Relaxed structures: Al3B4P5As2

In Al3B4P5As2, every P atom was replaced by N or Sb. Each began in the structure of Al3B4P5As2, and the atoms and the lattice relaxed within its symmetry.

Al3B4P5As2 (Imm2), relaxed in mBEEF (VASP):
{"group": "Imm2", "cell": {"a": 3.481, "b": 3.489, "c": 35.968}, "sites": [["Al", "2b", 0, 0.5, 0.2727], ["Al", "2b", 0, 0.5, 0.4373], ["Al", "2b", 0, 0.5, 0.855], ["As", "2a", 0, 0, 0.547], ["As", "2a", 0, 0, 0.982], ["B", "2b", 0, 0.5, 0.0143], ["B", "2b", 0, 0.5, 0.1402], ["B", "2b", 0, 0.5, 0.5799], ["B", "2b", 0, 0.5, 0.7007], ["P", "2a", 0, 0, 0.1099], ["P", "2a", 0, 0, 0.2307], ["P", "2a", 0, 0, 0.3963], ["P", "2a", 0, 0, 0.6704], ["P", "2a", 0, 0, 0.8139]]}

Al3B4N5As2 (Imm2), relaxed in PBEsol (VASP):
{"group": "Imm2", "cell": {"a": 2.891, "b": 3.037, "c": 31.367}, "sites": [["Al", "2b", 0, 0.5, 0.268], ["Al", "2b", 0, 0.5, 0.4115], ["Al", "2b", 0, 0.5, 0.8406], ["As", "2a", 0, 0, 0.5581], ["As", "2a", 0, 0, 0.9765], ["B", "2b", 0, 0.5, 0.0164], ["B", "2b", 0, 0.5, 0.1531], ["B", "2b", 0, 0.5, 0.5999], ["B", "2b", 0, 0.5, 0.7061], ["N", "2a", 0, 0, 0.1263], ["N", "2a", 0, 0, 0.232], ["N", "2a", 0, 0, 0.3778], ["N", "2a", 0, 0, 0.6788], ["N", "2a", 0, 0, 0.8048]]}

Al3B4N5As2 (Imm2), relaxed in mBEEF (VASP):
{"group": "Imm2", "cell": {"a": 2.905, "b": 3.034, "c": 31.084}, "sites": [["Al", "2a", 0, 0, 0.269], ["Al", "2a", 0, 0, 0.4115], ["Al", "2a", 0, 0, 0.8417], ["As", "2b", 0, 0.5, 0.557], ["As", "2b", 0, 0.5, 0.9755], ["B", "2a", 0, 0, 0.0154], ["B", "2a", 0, 0, 0.1529], ["B", "2a", 0, 0, 0.5985], ["B", "2a", 0, 0, 0.7068], ["N", "2b", 0, 0.5, 0.1257], ["N", "2b", 0, 0.5, 0.2332], ["N", "2b", 0, 0.5, 0.3782], ["N", "2b", 0, 0.5, 0.6791], ["N", "2b", 0, 0.5, 0.8055]]}

Al3B4Sb5As2 (Imm2), relaxed in PBEsol (VASP):
{"group": "Imm2", "cell": {"a": 3.827, "b": 3.864, "c": 39.44}, "sites": [["Al", "2b", 0, 0.5, 0.1379], ["Al", "2b", 0, 0.5, 0.5508], ["Al", "2b", 0, 0.5, 0.725], ["As", "2a", 0, 0, 0.5134], ["As", "2a", 0, 0, 0.9583], ["B", "2b", 0, 0.5, 0.3019], ["B", "2b", 0, 0.5, 0.4306], ["B", "2b", 0, 0.5, 0.8663], ["B", "2b", 0, 0.5, 0.9855], ["Sb", "2a", 0, 0, 0.095], ["Sb", "2a", 0, 0, 0.2699], ["Sb", "2a", 0, 0, 0.3988], ["Sb", "2a", 0, 0, 0.6821], ["Sb", "2a", 0, 0, 0.8345]]}

Al3B4Sb5As2 (Imm2), relaxed in mBEEF (VASP):
{"group": "Imm2", "cell": {"a": 3.845, "b": 3.857, "c": 39.487}, "sites": [["Al", "2a", 0, 0, 0.1385], ["Al", "2a", 0, 0, 0.5523], ["Al", "2a", 0, 0, 0.7247], ["As", "2b", 0, 0.5, 0.5149], ["As", "2b", 0, 0.5, 0.9586], ["B", "2a", 0, 0, 0.3009], ["B", "2a", 0, 0, 0.4303], ["B", "2a", 0, 0, 0.8657], ["B", "2a", 0, 0, 0.9866], ["Sb", "2b", 0, 0.5, 0.0957], ["Sb", "2b", 0, 0.5, 0.2686], ["Sb", "2b", 0, 0.5, 0.3981], ["Sb", "2b", 0, 0.5, 0.6818], ["Sb", "2b", 0, 0.5, 0.8333]]}
